Relaxed structures: Ti2MoPd

In Ti2MoPd, every Pd atom was replaced by Ir or Pt. Each began in the structure of Ti2MoPd, and the atoms and the lattice relaxed within its symmetry.

Ti2MoPd (Fm-3m), relaxed in BEEF-vdW (VASP):
{"group": "Fm-3m", "cell": {"a": 6.31}, "sites": [["Mo", "4a", 0, 0, 0], ["Pd", "4b", 0, 0, 0.5], ["Ti", "8c", 0.25, 0.25, 0.25]]}

Ti2MoPd (Fm-3m), relaxed in LDA (Quantum ESPRESSO):
{"group": "Fm-3m", "cell": {"a": 6.162}, "sites": [["Mo", "4a", 0, 0, 0], ["Pd", "4b", 0, 0, 0.5], ["Ti", "8c", 0.25, 0.25, 0.25]]}

Ti2MoIr (Fm-3m), relaxed in r2SCAN (VASP):
{"group": "Fm-3m", "cell": {"a": 6.226}, "sites": [["Ir", "4b", 0, 0, 0.5], ["Mo", "4a", 0, 0, 0], ["Ti", "8c", 0.25, 0.25, 0.25]]}

Ti2MoIr (Fm-3m), relaxed in BEEF-vdW (VASP):
{"group": "Fm-3m", "cell": {"a": 6.252}, "sites": [["Ir", "4b", 0, 0, 0.5], ["Mo", "4a", 0, 0, 0], ["Ti", "8c", 0.25, 0.25, 0.25]]}

Ti2MoIr (Fm-3m), relaxed in LDA (Quantum ESPRESSO):
{"group": "Fm-3m", "cell": {"a": 6.125}, "sites": [["Ir", "4b", 0, 0, 0.5], ["Mo", "4a", 0, 0, 0], ["Ti", "8c", 0.25, 0.25, 0.25]]}

Ti2MoPt (Fm-3m), relaxed in r2SCAN (VASP):
{"group": "Fm-3m", "cell": {"a": 6.263}, "sites": [["Mo", "4a", 0, 0, 0], ["Pt", "4b", 0, 0, 0.5], ["Ti", "8c", 0.25, 0.25, 0.25]]}

Ti2MoPt (Fm-3m), relaxed in BEEF-vdW (VASP):
{"group": "Fm-3m", "cell": {"a": 6.296}, "sites": [["Mo", "4a", 0, 0, 0], ["Pt", "4b", 0, 0, 0.5], ["Ti", "8c", 0.25, 0.25, 0.25]]}
